Crystal record: MgMnRu2 (R-3m)

This crystal was built from MgMnRh2 (Fm-3m) by replacing Rh by Ru.

Our DFT code relaxed the cell in PBEsol, with our DFT code's soft PAW datasets, plane waves to 420 eV, Gaussian smearing of 0.1 eV. A copy was also relaxed with the hybrid HSE06 (our DFT code) and the machine-learned potential PET-OMat-S.

Computing times, on virtual CPUs of a shared AMD EPYC server
Method | k-points | One run
PBEsol (our DFT code) | 11×11×11 | 2.5 min on 1 CPU
MS-B86bl (VASP) | 11×11×11 | not given
r2SCAN (our DFT code) | 11×11×11 | 2 min on 2 CPUs
HSE06 (our DFT code) | 9×9×9 | 1.9 min on 16 CPUs
HSEsol (our DFT code) | 9×9×9 | 1.8 min on 16 CPUs
PET-OMat-S | n/a | under 1 s on 1 CPU
PBEsol+DMFT (w2dynamics) | 16×16×16 | not given
One run is the wall time to compute the 8-atom cell from scratch, at fixed geometry with those k-points, plus any analysis of its bands, orbitals and charges, which differs between methods. DMFT's k-points and times are for primitive cells, which can have fewer atoms, and one run covers its bands and all the iterations of its loop.

To within 0.02 Å, the relaxed crystal has the higher symmetry Fm-3m. In a test of crystals so near a higher symmetry, about one in twenty had stopped over 1 meV per atom short of its minimum. The formation energy's elemental references include antiferromagnetic fcc Mn. HSE06 tends to make a metal's bands too wide and its moments too large, so a GGA is often nearer to measurement. The density of states is a broadened average over interpolated bands, and can be 20% or more from the value at the Fermi level itself. Bulk MgMnRu2 was computed with one antiparallel order, which can lower its symmetry. At its relaxed geometry under PBEsol, the parallel order ends about 30 meV per magnetic atom higher, and no other order was tried.

Property | PBEsol | HSE06 | PET-OMat-S
Formation energy (eV/atom) | 0.163 | n/a | 0.105
Spin moment per atom (μB) | 0.00 | 0.37 | n/a
Volume per atom (Å³) | 13.33 | n/a | 13.81
Bulk modulus (GPa) | 191 | n/a | 181
Density of states within 0.4 eV of E_F (states/eV per atom) | 1.09 | 0.61 | n/a
Shear modulus (GPa) | 72 | n/a | 70

It has no band gap in PBEsol, and the states at the Fermi level are mainly Ru d and Mn d. It has none in HSE06 or HSEsol either. Dynamical mean-field theory (PBEsol+DMFT in w2dynamics; U = 6 eV and J = 0.76 eV on Mn d; U = 4.7 eV and J = 0.62 eV on Ru d) describes the paramagnet at 600 K. Such results depend on U and J. The paramagnet is a bad metal, in which d electrons of Mn scatter too strongly to form quasiparticles, so it has no mass enhancement. It has unscreened d moments of up to 2.7 μB.

At 0 K, PBEsol finds no imaginary vibration at the zone centre. In PBEsol it is unstable against its elements.

The crystal is trigonal (R-3m). Its 8-atom cell in POSCAR format:
MgMnRu2
1.0
-2.9909 2.9909 0
0 -2.9909 -2.9909
-5.9687 -2.9778 2.9778
Mg Mn Ru
2 2 4
Direct
0 0 0
0 0.5 0.5
0.5 0.75 0.75
0.5 0.25 0.25
0.7495 0.3747 0.8758
0.2505 0.1253 0.6242
0.7495 0.8747 0.3758
0.2505 0.6253 0.1242